Crystal record: MgAu4Zn2Al (R-3m)

The starting structure is a calculated one from the Alexandria database (agm004802174).

Structure relaxed by r2SCAN in our DFT code. Relaxed separately: PBEsol (our DFT code) and the machine-learned potential PET-OMat-S.

Computing times, on virtual CPUs of a shared AMD EPYC server
Method | k-points | One run
r2SCAN (our DFT code) | 10×10×10 | 2 min on 1 CPU
r2SCAN (VASP) | 10×10×10 | not given
PBEsol (our DFT code) | 10×10×10 | 82 s on 1 CPU
HSE06 (our DFT code) | 10×10×10 | 74 s on 16 CPUs
PET-OMat-S | n/a | under 1 s on 1 CPU
One run is the wall time to compute the 8-atom cell from scratch, at fixed geometry with those k-points, plus any analysis of its bands, orbitals and charges, which differs between methods.

The density of states is a broadened average over interpolated bands, and can be 20% or more from the value at the Fermi level itself.

data_MgAu4Zn2Al
_symmetry_space_group_name_H-M 'R-3m'
_symmetry_Int_Tables_number 166
_cell_length_a 4.503
_cell_length_b 4.503
_cell_length_c 22.067
_cell_angle_alpha 90
_cell_angle_beta 90
_cell_angle_gamma 120
loop_
_atom_site_label
_atom_site_fract_x
_atom_site_fract_y
_atom_site_fract_z
Mg1 0 0 0
Al1 0 0 0.5
Zn1 0 0 0.2547
Au1 0 0 0.1291
Au2 0 0 0.3804

At 0 K, PBEsol finds no imaginary vibration at the zone centre.

Formation energy (eV/atom): r2SCAN gives −0.356, PBEsol gives −0.370, PET-OMat-S gives −0.366
Volume per atom (Å³): r2SCAN gives 16.14, PBEsol gives 15.90, PET-OMat-S gives 16.75
Bulk modulus (GPa): PBEsol gives 124, PET-OMat-S gives 97
Density of states at E_F (states/eV per atom): r2SCAN gives 0.24, PBEsol gives 0.25
Highest phonon at Γ (cm⁻¹): PBEsol gives 268, PET-OMat-S gives 253

It has no band gap in r2SCAN. It has none in HSE06 either.